Relaxed structures: Ga3BAs4

In Ga3BAs4, every B atom was replaced by Al or In. Each began in the structure of Ga3BAs4, and the atoms and the lattice relaxed within its symmetry.

Ga3BAs4 (P-43m), relaxed in r2SCAN (VASP):
{"group": "P-43m", "cell": {"a": 5.452}, "sites": [["As", "4e", 0.229, 0.229, 0.771], ["B", "1a", 0, 0, 0], ["Ga", "3c", 0, 0.5, 0.5]]}

AlGa3As4 (P-43m), relaxed in PBE (GPAW):
{"group": "P-43m", "cell": {"a": 5.759}, "sites": [["Al", "1a", 0, 0, 0], ["As", "4e", 0.2489, 0.2489, 0.7511], ["Ga", "3c", 0, 0.5, 0.5]]}

InGa3As4 (P-43m), relaxed in PBE (GPAW):
{"group": "P-43m", "cell": {"a": 5.874}, "sites": [["As", "4e", 0.2586, 0.2586, 0.7414], ["Ga", "3c", 0, 0.5, 0.5], ["In", "1a", 0, 0, 0]]}
